Crystal record: NaLiLaScTe4 (P2/m)

NaLiLaScTe4 was derived from Li2LaYTe4 (P2/m) by replacing Y by Sc, then replacing 50% of the Li by Na in an ordered pattern.

How was it computed?
The geometry is from r2SCAN (our DFT code, 500 eV cutoff) under symmetry constraints. Single-point runs followed with the hybrid HSE06 (VASP). Values from PBEsol (our DFT code) follow a separate relaxation.

Computing times, on virtual CPUs of a shared AMD EPYC server
Method | k-points | One run
r2SCAN (our DFT code) | 4×6×4 | 77 s on 1 CPU
PBEsol (our DFT code) | 4×6×4 | 45 s on 1 CPU
r2SCAN+rVV10 (VASP) | 4×6×4 | not given
HSE06 (VASP) | 2×4×2 | not given
DD-RSH-CAM (VASP) | 2×4×2 | not given
One run is the wall time to compute the 8-atom cell from scratch, at fixed geometry with those k-points, plus any analysis of its bands, orbitals and charges, which differs between methods. One run of DD-RSH-CAM (VASP) leaves out the run for its permittivity.

Spin-orbit coupling is left out of the properties listed below, though the crystal holds Te.

Where are the atoms?
The crystal is monoclinic (P2/m). Its primitive cell in POSCAR format:
NaLiLaScTe4
1.0
7.6467 0 0.0801
0 4.3969 0
-2.5946 0 7.2069
Na Li Sc Te La
1 1 1 4 1
Direct
0 0 0
0 0.5 0.5
0.5 0 0.5
0.25 0 0.7262
0.75 0 0.2738
0.2648 0.5 0.2778
0.7352 0.5 0.7222
0.5 0.5 0

Na has 6 Te at 3.26 to 3.27 Å; Li has 6 Te at 3.04 to 3.05 Å; La has 6 Te at 3.20 to 3.21 Å.

What is known of its stability?
At 0 K, r2SCAN finds no imaginary vibration at the zone centre. Its r2SCAN energy of mixing from Li2LaScTe4 and Na2LaScTe4 in the P2/m structure is −9 meV/atom.

What does the calculation predict?
Band gap (eV): r2SCAN gives 1.27, HSE06 gives 1.60, PBEsol gives 0.82
Formation energy (eV/atom): r2SCAN gives −1.503, PBEsol gives −1.255
Volume per atom (Å³): r2SCAN gives 30.40, PBEsol gives 29.01
Bulk modulus (GPa): PBEsol gives 34
Harmonic-mean hole mass (m_e): r2SCAN gives 0.42, PBEsol gives 0.37
Shear modulus (GPa): PBEsol gives 20

In r2SCAN the valence edge is mainly Te p; the conduction edge is mainly Sc d and La d.